Crystal record: MgNbAl4 (F-43m)

This crystal was built from ScHfAl4 (F-43m) by replacing Hf by Nb, then replacing Sc by Lu, then replacing Lu by Mg.

Our DFT code relaxed the cell in PBEsol, with our DFT code's soft PAW datasets, plane waves to 420 eV, Gaussian smearing of 0.1 eV. A copy was also relaxed with the hybrid HSE06 (our DFT code), the machine-learned potential MACE-MPA-0 and r2SCAN (VASP).

Computing times, on virtual CPUs of a shared AMD EPYC server
Method | k-points | One run
PBEsol (our DFT code) | 9×9×9 | 12 s on 1 CPU
TM (VASP) | 9×9×9 | not given
r2SCAN (VASP) | 9×9×9 | not given
HSE06 (our DFT code) | 9×9×9 | 65 s on 6 CPUs
MACE-MPA-0 | n/a | under 1 s on 1 CPU
PBEsol+DMFT (w2dynamics) | 14×14×14 | not given
One run is the wall time to compute the 6-atom cell from scratch, at fixed geometry with those k-points, plus any analysis of its bands, orbitals and charges, which differs between methods. DMFT's k-points and times are for primitive cells, which can have fewer atoms, and one run covers its bands and all the iterations of its loop.

HSE06 tends to make a metal's bands too wide and its moments too large, so a GGA is often nearer to measurement. The density of states is a broadened average over interpolated bands, and can be 20% or more from the value at the Fermi level itself.

Property | Method and value
Formation energy (eV/atom) | PBEsol gives −0.099, HSE06 gives −0.137, MACE-MPA-0 gives −0.154, r2SCAN gives −0.152
Volume per atom (Å³) | PBEsol gives 16.60, HSE06 gives 16.66, MACE-MPA-0 gives 16.30, r2SCAN gives 16.60
Bulk modulus (GPa) | PBEsol gives 105, MACE-MPA-0 gives 108, r2SCAN gives 110
Density of states at E_F (states/eV per atom) | PBEsol gives 0.77, HSE06 gives 0.54, r2SCAN gives 0.69
Shear modulus (GPa) | PBEsol gives 69, MACE-MPA-0 gives 71, r2SCAN gives 77
Debye temperature from elasticity (K) | PBEsol gives 553, MACE-MPA-0 gives 560, r2SCAN gives 583

It has no band gap in PBEsol, and the states at the Fermi level are mainly Nb d. It has none in HSE06 either. Dynamical mean-field theory (PBEsol+DMFT in w2dynamics; U = 3 eV and J = 0.48 eV on Nb d) describes the paramagnet at 600 K. Such results depend on U and J. The paramagnet is a Fermi liquid. It has a mass enhancement of 1.2 and no large unscreened d moment.

At 0 K, PBEsol finds no imaginary vibration at the zone centre.

data_MgNbAl4
_symmetry_space_group_name_H-M 'F-43m'
_symmetry_Int_Tables_number 216
_cell_length_a 7.358
_cell_length_b 7.358
_cell_length_c 7.358
_cell_angle_alpha 90
_cell_angle_beta 90
_cell_angle_gamma 90
loop_
_atom_site_label
_atom_site_fract_x
_atom_site_fract_y
_atom_site_fract_z
Al1 0.1247 0.1247 0.6247
Mg1 0 0 0
Nb1 0.25 0.25 0.25